Cubic Co20Al3B6 from first principles

The starting structure is Materials Project mp-505537.

VASP relaxed the atoms and the lattice in PBE, with PBE PAW potentials (B, Al, Co), a 520 eV cutoff, Gaussian smearing of 0.1 eV and 5×5×5 k-points along the computed cell's own vectors. The spins are collinear and spin–orbit coupling is left out, so no moment has an orbital part. An atom's moment is the part within a sphere round it, so the atoms' moments needn't add up to the cell's. In a test, such moments on V to Ni lay typically 0.2 to 0.4 μB from measured ordered moments.

Computing times, on virtual CPUs of a shared Intel Xeon server
Method | k-points | Work | Runs | Total CPU time
PBE (VASP) | 5×5×5 | 1 cell of 29 atoms, relaxed | 2 | 48 min
A total includes any relaxation, mostly from another method's geometry, and further runs for band edges, spin states, other properties or references, whose cells and meshes can differ.

The PBE formation energy is against the pure elements, each relaxed by the same method, and has no fitted corrections. In a test on known compounds, such values lay typically 0.05 eV per atom from measured enthalpies, and over 0.18 in one case of ten. It doesn't show whether the crystal is stable against other compounds.

The crystal is cubic (Fm-3m). Its 29-atom cell in extended XYZ format, in Å:
29
Lattice="0 5.2224 5.2224 5.2224 0 5.2224 5.2224 5.2224 0" pbc="T T T"
B 5.222 5.222 2.885
B 7.56 5.222 5.222
B 2.885 5.222 5.222
B 5.222 2.885 5.222
B 5.222 7.56 5.222
B 5.222 5.222 7.56
Al 0 0 0
Al 7.834 7.834 7.834
Al 2.611 2.611 2.611
Co 3.996 6.449 3.996
Co 6.449 6.449 3.996
Co 3.996 6.449 6.449
Co 3.996 3.996 3.996
Co 6.449 3.996 3.996
Co 6.449 6.449 6.449
Co 3.996 3.996 6.449
Co 6.449 3.996 6.449
Co 1.779 3.443 5.222
Co 5.222 3.443 1.779
Co 0 3.443 3.443
Co 1.779 1.779 0
Co 3.443 3.443 0
Co 1.779 0 1.779
Co 1.779 5.222 3.443
Co 0 1.779 1.779
Co 3.443 0 3.443
Co 3.443 5.222 1.779
Co 5.222 1.779 3.443
Co 3.443 1.779 5.222

Spin moments in μB, in the same order of atoms:
PBE: −0.06 −0.06 −0.06 −0.06 −0.06 −0.06 −0.04 −0.03 −0.03 0.61 0.61 0.61 0.61 0.61 0.61 0.61 0.61 1.16 1.16 1.16 1.16 1.16 1.16 1.16 1.16 1.16 1.16 1.16 1.16

Net spin moment of the 29-atom cell: PBE gives 17.95 μB
Formation energy: PBE gives −0.287 eV/atom
Volume: PBE gives 9.82 Å³ per atom

In PBE the state given has parallel spins, and no gap or one of under 0.1 eV. Its spins started with sizes of 2.5 μB on Co. The crystal was relaxed from a start with parallel spins. No other order was tried, so the true one is left open. The relaxation kept the symmetry of the atoms and their starting spins. Any distortions of under 0.02 Å were then averaged out.